Relaxed structures: SrLa4Mg

In SrLa4Mg, a fraction x of the Sr atoms was replaced by Ba. Every composition used one cell of 12 atoms with 2 of these sites, and the atoms and the lattice relaxed.

SrLa4Mg (P4/mmm), relaxed in r2SCAN:
{"group": "P4/mmm", "cell": {"a": 3.836, "c": 15.525}, "sites": [["La", "2g", 0, 0, 0.3596], ["La", "2h", 0.5, 0.5, 0.1998], ["Mg", "1d", 0.5, 0.5, 0.5], ["Sr", "1a", 0, 0, 0]]}

SrLa4Mg (P4/mmm), relaxed in PBEsol:
{"group": "P4/mmm", "cell": {"a": 3.723, "c": 15.24}, "sites": [["La", "2g", 0, 0, 0.3561], ["La", "2h", 0.5, 0.5, 0.197], ["Mg", "1d", 0.5, 0.5, 0.5], ["Sr", "1a", 0, 0, 0]]}

BaSrLa8Mg2 (I4/mmm), relaxed in PBEsol:
{"group": "I4/mmm", "cell": {"a": 5.285, "c": 30.341}, "sites": [["Ba", "2a", 0, 0, 0], ["La", "4e", 0, 0, 0.1789], ["La", "4e", 0, 0, 0.3223], ["La", "8g", 0, 0.5, 0.0995], ["Mg", "4d", 0, 0.5, 0.25], ["Sr", "2b", 0, 0, 0.5]]}

BaLa4Mg (P4/mmm), relaxed in r2SCAN:
{"group": "P4/mmm", "cell": {"a": 3.865, "c": 15.504}, "sites": [["Ba", "1a", 0, 0, 0], ["La", "2g", 0, 0, 0.3616], ["La", "2h", 0.5, 0.5, 0.2065], ["Mg", "1d", 0.5, 0.5, 0.5]]}

BaLa4Mg (P4/mmm), relaxed in PBEsol:
{"group": "P4/mmm", "cell": {"a": 3.749, "c": 15.134}, "sites": [["Ba", "1a", 0, 0, 0], ["La", "2g", 0, 0, 0.3576], ["La", "2h", 0.5, 0.5, 0.2015], ["Mg", "1d", 0.5, 0.5, 0.5]]}
